Relaxed structures: AuGaTe2

In AuGaTe2, a fraction x of the Ga atoms was replaced by Al. Every composition used one cell of 12 atoms with 3 of these sites, and the atoms and the lattice relaxed.

AuGaTe2 (Cm), relaxed in PBEsol (GPAW):
{"group": "Cm", "cell": {"a": 7.703, "b": 4.455, "c": 7.483, "beta": 110.05}, "sites": [["Au", "2a", 0.0083, 0, 0.0256], ["Ga", "2a", 0.4942, 0, 0.4827], ["Te", "2a", 0.3711, 0, 0.1131], ["Te", "2a", 0.3764, 0.5, 0.6286]]}

AuAlTe2 (Cm), relaxed in PBEsol (GPAW):
{"group": "Cm", "cell": {"a": 7.726, "b": 4.462, "c": 7.457, "beta": 110.19}, "sites": [["Al", "2a", 0.0069, 0.5, 0.5206], ["Au", "2a", 0.4891, 0.5, 0.9671], ["Te", "2a", 0.1249, 0, 0.3746], ["Te", "2a", 0.1292, 0.5, 0.8877]]}
